Relaxed structures: Ta2O5

Biaxial strain was applied to Ta2O5 in the (001) plane. Positive strain is tensile. The atoms and the rest of the lattice relaxed, so that the only stress is the imposed one.

Ta2O5 (C2/c), relaxed in r2SCAN+SOC:
{"group": "C2/c", "cell": {"a": 12.815, "b": 4.865, "c": 5.531, "beta": 103.83}, "sites": [["O", "4e", 0, 0.1031, 0.25], ["O", "8f", 0.1103, 0.4452, 0.9749], ["O", "8f", 0.2049, 0.0707, 0.6276], ["Ta", "8f", 0.1402, 0.2463, 0.2655]]}

Ta2O5 (C2/c), -0.5% biaxial strain in the (001) plane, relaxed in r2SCAN:
{"group": "C2/c", "cell": {"a": 12.756, "b": 4.843, "c": 5.555, "beta": 103.79}, "sites": [["O", "4e", 0, 0.0993, 0.25], ["O", "8f", 0.1094, 0.4454, 0.9752], ["O", "8f", 0.2051, 0.0704, 0.6274], ["Ta", "8f", 0.1402, 0.2467, 0.2649]]}

Ta2O5 (C2/c), -0.5% biaxial strain in the (001) plane, relaxed in PBEsol:
{"group": "C2/c", "cell": {"a": 12.754, "b": 4.844, "c": 5.547, "beta": 103.65}, "sites": [["O", "4e", 0, 0.0988, 0.25], ["O", "8f", 0.1098, 0.4475, 0.9779], ["O", "8f", 0.2053, 0.0705, 0.6277], ["Ta", "8f", 0.1404, 0.2458, 0.2672]]}

Ta2O5 (C2/c), -0.5% biaxial strain in the (001) plane, relaxed in r2SCAN+SOC:
{"group": "C2/c", "cell": {"a": 12.751, "b": 4.84, "c": 5.552, "beta": 103.81}, "sites": [["O", "4e", 0, 0.0991, 0.25], ["O", "8f", 0.1094, 0.4453, 0.975], ["O", "8f", 0.205, 0.0706, 0.6274], ["Ta", "8f", 0.1401, 0.2467, 0.2649]]}

Ta2O5 (C2/c), -1% biaxial strain in the (001) plane, relaxed in r2SCAN:
{"group": "C2/c", "cell": {"a": 12.692, "b": 4.818, "c": 5.577, "beta": 103.78}, "sites": [["O", "4e", 0, 0.0954, 0.25], ["O", "8f", 0.1085, 0.4455, 0.9753], ["O", "8f", 0.2052, 0.0703, 0.6271], ["Ta", "8f", 0.14, 0.2472, 0.2642]]}

Ta2O5 (C2/c), -1% biaxial strain in the (001) plane, relaxed in PBEsol:
{"group": "C2/c", "cell": {"a": 12.69, "b": 4.82, "c": 5.568, "beta": 103.62}, "sites": [["O", "4e", 0, 0.0946, 0.25], ["O", "8f", 0.1089, 0.4477, 0.9782], ["O", "8f", 0.2054, 0.0703, 0.6274], ["Ta", "8f", 0.1403, 0.2463, 0.2667]]}

Ta2O5 (C2/c), -1% biaxial strain in the (001) plane, relaxed in r2SCAN+SOC:
{"group": "C2/c", "cell": {"a": 12.687, "b": 4.816, "c": 5.574, "beta": 103.79}, "sites": [["O", "4e", 0, 0.0952, 0.25], ["O", "8f", 0.1085, 0.4454, 0.975], ["O", "8f", 0.2051, 0.0705, 0.6271], ["Ta", "8f", 0.14, 0.2472, 0.2643]]}

Ta2O5 (C2/c), -1.5% biaxial strain in the (001) plane, relaxed in r2SCAN:
{"group": "C2/c", "cell": {"a": 12.628, "b": 4.794, "c": 5.599, "beta": 103.76}, "sites": [["O", "4e", 0, 0.0914, 0.25], ["O", "8f", 0.1077, 0.4456, 0.9752], ["O", "8f", 0.2052, 0.0702, 0.6268], ["Ta", "8f", 0.1399, 0.2477, 0.2636]]}

Ta2O5 (C2/c), -1.5% biaxial strain in the (001) plane, relaxed in PBEsol:
{"group": "C2/c", "cell": {"a": 12.626, "b": 4.795, "c": 5.59, "beta": 103.6}, "sites": [["O", "4e", 0, 0.0903, 0.25], ["O", "8f", 0.108, 0.448, 0.9783], ["O", "8f", 0.2054, 0.0701, 0.6269], ["Ta", "8f", 0.1401, 0.2468, 0.2662]]}

Ta2O5 (C2/c), -1.5% biaxial strain in the (001) plane, relaxed in r2SCAN+SOC:
{"group": "C2/c", "cell": {"a": 12.623, "b": 4.792, "c": 5.596, "beta": 103.78}, "sites": [["O", "4e", 0, 0.0914, 0.25], ["O", "8f", 0.1077, 0.4455, 0.975], ["O", "8f", 0.2052, 0.0704, 0.6268], ["Ta", "8f", 0.1399, 0.2477, 0.2636]]}

Ta2O5 (C2/c), -1.5% biaxial strain in the (001) plane, other dimensions held, relaxed in r2SCAN:
{"group": "C2/c", "cell": {"a": 12.628, "b": 4.794, "c": 5.53, "beta": 103.62}, "sites": [["O", "4e", 0, 0.089, 0.25], ["O", "8f", 0.1073, 0.4426, 0.9708], ["O", "8f", 0.2052, 0.0729, 0.6281], ["Ta", "8f", 0.1395, 0.2465, 0.264]]}

Ta2O5 (C2/c), -1.5% biaxial strain in the (001) plane, other dimensions held, relaxed in PBEsol:
{"group": "C2/c", "cell": {"a": 12.626, "b": 4.795, "c": 5.521, "beta": 103.48}, "sites": [["O", "4e", 0, 0.0877, 0.25], ["O", "8f", 0.1076, 0.4445, 0.9735], ["O", "8f", 0.2054, 0.0731, 0.6286], ["Ta", "8f", 0.1397, 0.2455, 0.2663]]}

Ta2O5 (C2/c), -1.5% biaxial strain in the (001) plane, other dimensions held, relaxed in r2SCAN+SOC:
{"group": "C2/c", "cell": {"a": 12.623, "b": 4.792, "c": 5.526, "beta": 103.63}, "sites": [["O", "4e", 0, 0.0888, 0.25], ["O", "8f", 0.1073, 0.4425, 0.9707], ["O", "8f", 0.2051, 0.0729, 0.6281], ["Ta", "8f", 0.1395, 0.2465, 0.2641]]}
